Relaxed structures: ZrO2

In ZrO2, a fraction x of the Zr atoms was replaced by W. Every composition used one cell of 12 atoms with 4 of these sites, and the atoms and the lattice relaxed.

Zr3WO8 (P1), relaxed in r2SCAN:
12
Lattice="5.0803 -0.0596 -0.0525 -0.0601 5.1614 -0.0035 -0.8921 0.007 5.242" pbc="T T T"
O 0.341 3.924 0.112
O 1.989 1.645 0.802
Zr 3.743 2.818 1.065
W 0.852 0.209 1.535
O 2.406 4.255 1.75
O 4.396 1.26 2.447
O -0.25 3.875 2.733
O 1.575 0.817 3.336
Zr 3.263 4.922 3.671
Zr 0.391 2.356 4.146
O 2.158 3.376 4.396
O 3.905 1.196 5.124

ZrWO4 (Pc), relaxed in r2SCAN:
{"group": "Pc", "cell": {"a": 5.046, "b": 5.043, "c": 5.331, "beta": 102.19}, "sites": [["O", "2a", 0.0763, 0.4999, 0.5189], ["O", "2a", 0.4204, 0.0658, 0.1332], ["O", "2a", 0.5504, 0.4265, 0.8539], ["O", "2a", 0.9467, 0.001, 0.4861], ["W", "2a", 0.2195, 0.2038, 0.7971], ["Zr", "2a", 0.7868, 0.3035, 0.211]]}

ZrW3O8 (P1), relaxed in r2SCAN:
12
Lattice="4.9563 -0.0271 -0.2478 -0.0277 4.7406 -0.0058 -1.0633 -0.0025 5.4449" pbc="T T T"
O 0.348 3.601 0.078
O 2.107 1.402 0.611
W 3.745 2.597 0.917
W 0.629 0.3 1.541
O 2.349 3.744 1.919
O 4.038 1.113 2.358
O -0.257 3.587 2.796
O 1.519 0.874 3.254
W 3.078 4.472 3.59
Zr 0.232 2.103 4.289
O 1.891 3.35 4.691
O 3.513 1.124 5.103

WO2 (P21/c), relaxed in r2SCAN:
{"group": "P2_1/c", "cell": {"a": 4.798, "b": 4.524, "c": 5.705, "beta": 105.65}, "sites": [["O", "4e", 0.087, 0.7497, 0.023], ["O", "4e", 0.4432, 0.2131, 0.6148], ["W", "4e", 0.1958, 0.0648, 0.296]]}
